Relaxed structures: Ag2ZnSnS4

In Ag2ZnSnS4, a fraction x of the Ag atoms was replaced by Na. Every composition used one cell of 8 atoms with 2 of these sites, and the atoms and the lattice relaxed.

Ag2ZnSnS4 (I-42m), relaxed in vdW-DF-cx (VASP):
{"group": "I-42m", "cell": {"a": 5.47, "c": 12.04}, "sites": [["Ag", "4d", 0, 0.5, 0.25], ["S", "8i", 0.2429, 0.2429, 0.117], ["Sn", "2b", 0, 0, 0.5], ["Zn", "2a", 0, 0, 0]]}

Ag2ZnSnS4 (I-42m), relaxed in r2SCAN+D3(BJ)+SOC (our DFT code):
{"group": "I-42m", "cell": {"a": 5.445, "c": 12.145}, "sites": [["Ag", "4d", 0, 0.5, 0.25], ["S", "8i", 0.2438, 0.2438, 0.1149], ["Sn", "2b", 0, 0, 0.5], ["Zn", "2a", 0, 0, 0]]}

Ag2ZnSnS4 (I-42m), relaxed in mBEEF (VASP):
{"group": "I-42m", "cell": {"a": 5.549, "c": 12.173}, "sites": [["Ag", "4d", 0, 0.5, 0.25], ["S", "8i", 0.2465, 0.2465, 0.1141], ["Sn", "2b", 0, 0, 0.5], ["Zn", "2a", 0, 0, 0]]}

NaAgZnSnS4 (I-4), relaxed in vdW-DF-cx (VASP):
{"group": "I-4", "cell": {"a": 5.435, "c": 12.723}, "sites": [["Ag", "2c", 0, 0.5, 0.25], ["Na", "2d", 0, 0.5, 0.75], ["S", "8g", 0.2332, 0.2542, 0.1113], ["Sn", "2b", 0, 0, 0.5], ["Zn", "2a", 0, 0, 0]]}

NaAgZnSnS4 (I-4), relaxed in r2SCAN+D3(BJ)+SOC (our DFT code):
{"group": "I-4", "cell": {"a": 5.423, "c": 12.66}, "sites": [["Ag", "2c", 0, 0.5, 0.25], ["Na", "2d", 0, 0.5, 0.75], ["S", "8g", 0.2365, 0.2524, 0.1107], ["Sn", "2b", 0, 0, 0.5], ["Zn", "2a", 0, 0, 0]]}

NaAgZnSnS4 (I-4), relaxed in mBEEF (VASP):
{"group": "I-4", "cell": {"a": 5.511, "c": 12.71}, "sites": [["Ag", "2c", 0, 0.5, 0.25], ["Na", "2d", 0, 0.5, 0.75], ["S", "8g", 0.2397, 0.2542, 0.11], ["Sn", "2b", 0, 0, 0.5], ["Zn", "2a", 0, 0, 0]]}

NaAgZnSnS4 (I-4), relaxed in B3LYP (our DFT code):
{"group": "I-4", "cell": {"a": 5.584, "c": 12.864}, "sites": [["Ag", "2c", 0, 0.5, 0.25], ["Na", "2d", 0, 0.5, 0.75], ["S", "8g", 0.2414, 0.2534, 0.1094], ["Sn", "2b", 0, 0, 0.5], ["Zn", "2a", 0, 0, 0]]}

NaAgZnSnS4 (I-4), relaxed in LDA (SIESTA):
{"group": "I-4", "cell": {"a": 5.393, "c": 12.508}, "sites": [["Ag", "2c", 0, 0.5, 0.25], ["Na", "2d", 0, 0.5, 0.75], ["S", "8g", 0.2322, 0.2517, 0.1135], ["Sn", "2b", 0, 0, 0.5], ["Zn", "2a", 0, 0, 0]]}

Na2ZnSnS4 (I-42m), relaxed in HSE06 (our DFT code):
{"group": "I-42m", "cell": {"a": 5.502, "c": 13.221}, "sites": [["Na", "4d", 0, 0.5, 0.25], ["S", "8i", 0.2479, 0.2479, 0.1055], ["Sn", "2b", 0, 0, 0.5], ["Zn", "2a", 0, 0, 0]]}

Na2ZnSnS4 (I-42m), relaxed in vdW-DF-cx (VASP):
{"group": "I-42m", "cell": {"a": 5.453, "c": 13.352}, "sites": [["Na", "4d", 0, 0.5, 0.25], ["S", "8i", 0.2449, 0.2449, 0.1058], ["Sn", "2b", 0, 0, 0.5], ["Zn", "2a", 0, 0, 0]]}

Na2ZnSnS4 (I-42m), relaxed in r2SCAN+D3(BJ)+SOC (our DFT code):
{"group": "I-42m", "cell": {"a": 5.439, "c": 13.148}, "sites": [["Na", "4d", 0, 0.5, 0.25], ["S", "8i", 0.2455, 0.2455, 0.1064], ["Sn", "2b", 0, 0, 0.5], ["Zn", "2a", 0, 0, 0]]}

Na2ZnSnS4 (I-42m), relaxed in B3LYP (our DFT code):
{"group": "I-42m", "cell": {"a": 5.593, "c": 13.227}, "sites": [["Na", "4d", 0, 0.5, 0.25], ["S", "8i", 0.2482, 0.2482, 0.1063], ["Sn", "2b", 0, 0, 0.5], ["Zn", "2a", 0, 0, 0]]}
